Relaxed structures: PdNi7

The amount of Au in PdNi7 was varied, by putting it in place of one Pd atom in cells of 72 and 32 atoms. In each cell the atoms and the lattice relaxed.

PdNi7 (P4/mmm), spin-polarized, relaxed in r2SCAN:
{"group": "P4/mmm", "cell": {"a": 2.53, "c": 13.933}, "sites": [["Ni", "1b", 0, 0, 0.5], ["Ni", "2g", 0, 0, 0.2583], ["Ni", "2h", 0.5, 0.5, 0.1387], ["Ni", "2h", 0.5, 0.5, 0.3793], ["Pd", "1a", 0, 0, 0]]}

Au substituting for Pd in PdNi7 (P4/mmm), 11.1% Au, spin-polarized, relaxed in PBEsol:
{"group": "P4/mmm", "cell": {"a": 7.563, "c": 13.861}, "sites": [["Au", "1a", 0, 0, 0], ["Ni", "1b", 0, 0, 0.5], ["Ni", "2g", 0, 0, 0.2586], ["Ni", "2h", 0.5, 0.5, 0.1388], ["Ni", "2h", 0.5, 0.5, 0.3795], ["Ni", "4k", 0.3332, 0.3332, 0.5], ["Ni", "4m", 0, 0.3331, 0.5], ["Ni", "8r", 0.1666, 0.1666, 0.3791], ["Ni", "8r", 0.1681, 0.1681, 0.1398], ["Ni", "8r", 0.3337, 0.3337, 0.2591], ["Ni", "8s", 0, 0.3337, 0.2588], ["Ni", "8t", 0.1666, 0.5, 0.3794], ["Ni", "8t", 0.167, 0.5, 0.1391], ["Pd", "4j", 0.3334, 0.3334, 0], ["Pd", "4l", 0, 0.3353, 0]]}

Au substituting for Pd in PdNi7 (P4/mmm), 11.1% Au, spin-polarized, relaxed in r2SCAN:
{"group": "P4/mmm", "cell": {"a": 7.599, "c": 13.938}, "sites": [["Au", "1a", 0, 0, 0], ["Ni", "1b", 0, 0, 0.5], ["Ni", "2g", 0, 0, 0.2584], ["Ni", "2h", 0.5, 0.5, 0.139], ["Ni", "2h", 0.5, 0.5, 0.3797], ["Ni", "4k", 0.3332, 0.3332, 0.5], ["Ni", "4m", 0, 0.3332, 0.5], ["Ni", "8r", 0.1665, 0.1665, 0.3793], ["Ni", "8r", 0.1682, 0.1682, 0.1401], ["Ni", "8r", 0.3337, 0.3337, 0.2591], ["Ni", "8s", 0, 0.3339, 0.2587], ["Ni", "8t", 0.1666, 0.5, 0.3797], ["Ni", "8t", 0.1671, 0.5, 0.1393], ["Pd", "4j", 0.3334, 0.3334, 0], ["Pd", "4l", 0, 0.3353, 0]]}

Au substituting for Pd in PdNi7 (P4/mmm), 25% Au, spin-polarized, relaxed in PBEsol:
{"group": "I4/mmm", "cell": {"a": 5.056, "c": 27.694}, "sites": [["Au", "2a", 0, 0, 0], ["Ni", "4d", 0, 0.5, 0.25], ["Ni", "4e", 0, 0, 0.1295], ["Ni", "4e", 0, 0, 0.2501], ["Ni", "4e", 0, 0, 0.3699], ["Ni", "8g", 0, 0.5, 0.1298], ["Ni", "16m", 0.2481, 0.2481, 0.4298], ["Ni", "16m", 0.2497, 0.2497, 0.1898], ["Pd", "2b", 0, 0, 0.5], ["Pd", "4c", 0, 0.5, 0]]}

Au substituting for Pd in PdNi7 (P4/mmm), 25% Au, spin-polarized, relaxed in r2SCAN:
{"group": "I4/mmm", "cell": {"a": 5.078, "c": 27.873}, "sites": [["Au", "2a", 0, 0, 0], ["Ni", "4d", 0, 0.5, 0.25], ["Ni", "4e", 0, 0, 0.1293], ["Ni", "4e", 0, 0, 0.2501], ["Ni", "4e", 0, 0, 0.3698], ["Ni", "8g", 0, 0.5, 0.1298], ["Ni", "16m", 0.2477, 0.2477, 0.4296], ["Ni", "16m", 0.2496, 0.2496, 0.1899], ["Pd", "2b", 0, 0, 0.5], ["Pd", "4c", 0, 0.5, 0]]}
